Crystal record: In3Ga5N4Sb4 (P3m1)

In3Ga5N4Sb4 was built from In3Ga5N4As4 (P3m1; itself made from GaN by substitution) by replacing As by Sb.

Method
VASP relaxed the cell in PBE, with PBE PAW potentials (N, Ga_d, In_d, Sb), a 520 eV cutoff, Gaussian smearing of 0.1 eV. A copy was also relaxed with the machine-learned potential SevenNet-0.

Computing times, on virtual CPUs of a shared server
Method | k-points | One run
PBE (VASP) | 11×11×2 | 2.8 min on 8 CPUs
SevenNet-0 | n/a | under 1 s on 1 CPU
One run is the wall time to compute the 16-atom cell from scratch, at fixed geometry with those k-points, plus any analysis of its bands, orbitals and charges, which differs between methods.

An atom moved by 1.9 Å as the cell relaxed, so its bonds may not be those that it was built with. The cell's proportions changed by 52% as it relaxed. A machine-learned potential finds that this structure, once disturbed, distorts and gains at least 102 meV per atom.

Structure
The crystal is trigonal, P3m1 (No. 156), with a = 3.298 Å, c = 33.525 Å. Its sites are N 1c (2/3, 1/3, 0.2163), 1c (2/3, 1/3, 0.7492), 1b (1/3, 2/3, 0.6732), 1b (1/3, 2/3, 0.8262); Ga 1c (2/3, 1/3, 0.1539), 1b (1/3, 2/3, 0.2332), 1c (2/3, 1/3, 0.3925), 1b (1/3, 2/3, 0.7323), 1c (2/3, 1/3, 0.8095); Sb 1b (1/3, 2/3, 0.0704), 1c (2/3, 1/3, 0.4835), 1b (1/3, 2/3, 0.3172), 1c (2/3, 1/3, 0.9012); In 1b (1/3, 2/3, 0.5647), 1c (2/3, 1/3, 0.6464), 1b (1/3, 2/3, 0.9802).

Properties
Property | Method and value
Formation energy (eV/atom) | PBE gives 0.072, SevenNet-0 gives 0.047
Volume per atom (Å³) | PBE gives 19.74, SevenNet-0 gives 20.09

It has no band gap in PBE.

Stability
At 0 K, SevenNet-0 finds it unstable, with imaginary vibration at the zone centre (down to 33i cm⁻¹). In PBE it is unstable against its elements.